Crystal record: Ni3Ag2IrCu9 (Cm)

This crystal was built from NiAgCu3 (R3m; itself made from Cu by substitution) by replacing 33.3% of the Ag by Al in an ordered pattern, then replacing Al by Ir.

PBEsol: plane-wave DFT, gave the structure
HSE06: hybrid DFT, at the PBEsol geometry
PET-OMat-S: machine-learned potential, relaxed for itself

Computing times, on virtual CPUs of a shared AMD EPYC server
Method | k-points | One run
PBEsol | 8×8×3 | 1.7 min on 4 CPUs
r2SCAN | 8×8×3 | 2.8 min on 2 CPUs
HSE06 | 8×8×3 | 4.8 min on 16 CPUs
HISS | 8×8×3 | 7.9 min on 16 CPUs
PET-OMat-S | n/a | under 1 s on 1 CPU
One run is the wall time to compute the 15-atom cell from scratch, at fixed geometry with those k-points, plus any analysis of its bands, orbitals and charges, which differs between methods.

HSE06 tends to make a metal's bands too wide and its moments too large, so a GGA is often nearer to measurement. The density of states is a broadened average over interpolated bands, and can be 20% or more from the value at the Fermi level itself. The spins were started parallel, and another order may lie lower.

Property | Method and value
Formation energy (eV/atom) | PBEsol gives 0.169, PET-OMat-S gives 0.156
Spin moment per atom (μB) | PBEsol gives 0.07, HSE06 gives 0.19
Volume per atom (Å³) | PBEsol gives 12.21, PET-OMat-S gives 12.74
Bulk modulus (GPa) | PET-OMat-S gives 151
Density of states within 0.4 eV of E_F (states/eV per atom) | PBEsol gives 0.76, HSE06 gives 0.27

It has no band gap in PBEsol. It has none in HSE06 or HISS either.

At 0 K, PET-OMat-S finds no imaginary vibration in a supercell of 60 atoms. In PBEsol it is unstable against its elements.

data_Ni3Ag2IrCu9
_symmetry_space_group_name_H-M 'Cm'
_symmetry_Int_Tables_number 8
_cell_length_a 4.534
_cell_length_b 7.859
_cell_length_c 10.39
_cell_angle_alpha 90
_cell_angle_beta 98.35
_cell_angle_gamma 90
loop_
_atom_site_label
_atom_site_fract_x
_atom_site_fract_y
_atom_site_fract_z
Ni1 0.0059 0 0.9887
Ni2 0.4928 0.162 0.9887
Cu1 0.0994 0.1675 0.7988
Cu2 0.6013 0 0.7987
Cu3 0.2025 0.3321 0.6047
Cu4 0.199 0 0.6045
Cu5 0.3076 0.162 0.4107
Cu6 0.7933 0 0.4107
Ir1 0.3965 0 0.1912
Ag1 0.3997 0.3333 0.2002